Computed properties of ScLuO3 (P21/m)

ScLuO3 was modelled from LaLuO3 (P21/m; itself made from La2O3 by substitution) by replacing La by Sc.

We optimised the atoms and lattice with plane-wave PBEsol in VASP, keeping the symmetry. We then ran all-electron LDA (FLEUR) on the result. For comparison we relaxed it with r2SCAN (VASP).

Computing times, on virtual CPUs of a shared server
Method | k-points | One run
PBEsol (VASP) | 5×7×4 | not given
LDA (FLEUR) | 5×7×4 | 5.5 min on 4 CPUs
r2SCAN (VASP) | 5×7×4 | not given
One run is the wall time to compute the 10-atom cell from scratch, at fixed geometry with those k-points, plus any analysis of its bands, orbitals and charges, which differs between methods.

PBEsol (VASP): With the Lu_3 pseudopotential, Lu's bonds to O and F come out up to about 1% shorter than in all-electron runs with the same functional, and volumes up to 4% smaller. r2SCAN (VASP): With the Lu_3 pseudopotential, Lu's bonds to O and F come out up to about 1% shorter than in all-electron runs with the same functional, and volumes up to 4% smaller. In PBEsol, the conduction edge lies off the points of symmetry and was only roughly located, which at times puts the electron mass 10% or more off.

Monoclinic, P21/m (No. 11), with a = 5.671 Å, b = 3.295 Å, c = 6.335 Å, β = 95.0°
O 2e (0.369, 1/4, 0.594), 2e (0.017, 3/4, 0.720), 2e (0.338, 3/4, 0.071)
Sc 2e (0.268, 1/4, 0.884)
Lu 2e (0.240, 3/4, 0.401)

Lu has 7 O at 2.14 to 2.48 Å; Sc has 6 O at 1.97 to 2.36 Å.

Band gap (eV): PBEsol gives 3.89, r2SCAN gives 4.41, LDA gives 3.68
Formation energy (eV/atom): PBEsol gives −3.657, r2SCAN gives −3.879
Volume per atom (Å³): PBEsol gives 11.79, r2SCAN gives 11.98
Mean static permittivity: PBEsol gives 19.3
Bulk modulus (GPa): PBEsol gives 149
Harmonic-mean electron mass (m_e): PBEsol gives 1.157, r2SCAN gives 1.226, LDA gives 1.145
Harmonic-mean hole mass (m_e): LDA gives 0.95
Long-wavelength refractive index: PBEsol gives 2.15
Shear modulus (GPa): PBEsol gives 48
Debye temperature from elasticity (K): PBEsol gives 369
Highest TO phonon at Γ (cm⁻¹): PBEsol gives 677

In PBEsol the gap is indirect; the valence edge is mainly O p; the conduction edge is mainly Sc d and Lu d. The machine-learned potential MACE-MPA-0+D3(BJ) has no result, as it relaxes the crystal to another structure.

At 0 K, PBEsol finds no imaginary vibration at the zone centre.